Relaxed structures: SnGe2

Films of SnGe2 with (11-20) faces were cut to different thicknesses. Hydrogen caps every broken bond. Indices refer to the conventional cell of the ordered crystal (P3m1). On the cubic axes of the simpler crystal in which Ge and Sn aren't told apart, (11-20) is of the type {110}. The in-plane lattice was held at the bulk's, and all atoms relaxed.

The (11-20) surface of SnGe2 (P3m1), 4.2 Å film, hydrogen-capped, relaxed in PBEsol:
24
Lattice="10.3666 0 0 0 7.318 0 0 0 17.9436" pbc="T T F"
H 3.219 4.461 6.459
H 9.97 7.003 6.547
H 9.86 2.937 6.646
H 3.114 0.391 6.726
H 6.557 1.795 6.741
H 6.274 5.532 6.748
Sn 2.642 3.642 7.868
Ge 0.023 3.677 7.901
Sn 9.45 6.117 7.939
Ge 3.574 1.199 7.967
Ge 6.009 1.161 8.046
Ge 6.828 6.168 8.05
Ge 6.828 2.509 9.893
Ge 6.009 4.82 9.898
Ge 0.023 0.018 10.042
Sn 9.45 2.458 10.004
Ge 3.574 4.858 9.976
Sn 2.642 7.301 10.075
H 6.274 1.873 11.195
H 3.114 4.05 11.217
H 6.557 5.454 11.203
H 9.86 6.596 11.297
H 9.97 3.344 11.396
H 3.219 0.802 11.484

The (11-20) surface of SnGe2 (P3m1), 6.3 Å film, hydrogen-capped, relaxed in PBEsol:
30
Lattice="10.3666 0 0 0 7.318 0 0 0 20.0561" pbc="T T F"
H 3.216 4.524 6.489
H 9.896 6.975 6.498
H 3.188 0.428 6.654
H 9.871 2.894 6.651
H 6.643 1.795 6.811
H 6.196 5.532 6.813
Ge 3.603 1.219 7.923
Ge 0.019 3.665 7.896
Sn 2.646 3.653 7.874
Sn 9.418 6.096 7.912
Ge 6.037 1.177 8.103
Ge 6.796 6.147 8.108
Sn 9.476 2.446 10.028
Ge 6.824 2.477 10.028
Ge 3.538 4.847 10.028
Ge 5.999 4.846 10.028
Ge 0.009 7.298 10.028
Sn 2.644 7.317 10.028
Ge 6.796 6.147 11.948
Ge 6.037 1.177 11.953
Ge 3.603 1.219 12.133
Sn 9.418 6.096 12.145
Ge 0.019 3.665 12.16
Sn 2.646 3.653 12.182
H 6.643 1.795 13.245
H 6.196 5.532 13.243
H 3.188 0.428 13.402
H 9.871 2.894 13.405
H 3.216 4.524 13.567
H 9.896 6.975 13.558

The (11-20) surface of SnGe2 (P3m1), 8.5 Å film, hydrogen-capped, relaxed in PBEsol:
36
Lattice="10.3666 0 0 0 7.318 0 0 0 22.1686" pbc="T T F"
H 3.197 4.524 6.458
H 9.863 6.968 6.467
H 3.222 0.433 6.635
H 9.881 2.889 6.636
H 6.69 1.805 6.875
H 6.152 5.526 6.874
Ge 3.616 1.229 7.909
Ge 0.018 3.662 7.887
Sn 2.651 3.66 7.858
Sn 9.409 6.089 7.891
Ge 6.043 1.18 8.144
Ge 6.795 6.147 8.148
Sn 2.643 0.002 10.006
Sn 9.464 2.444 10.023
Ge 3.551 4.858 10.013
Ge 0.008 7.302 9.999
Ge 6.808 2.464 10.095
Ge 6.015 4.86 10.09
Ge 6.015 1.201 12.079
Ge 6.808 6.123 12.074
Sn 9.464 6.103 12.146
Ge 3.551 1.199 12.156
Ge 0.008 3.643 12.169
Sn 2.643 3.661 12.162
Ge 6.795 2.488 14.021
Ge 6.043 4.839 14.024
Ge 0.018 0.003 14.282
Sn 2.651 0.001 14.31
Sn 9.409 2.43 14.278
Ge 3.616 4.888 14.26
H 6.152 1.867 15.295
H 6.69 5.464 15.294
H 3.222 4.092 15.534
H 9.881 6.548 15.533
H 3.197 0.865 15.71
H 9.863 3.308 15.701
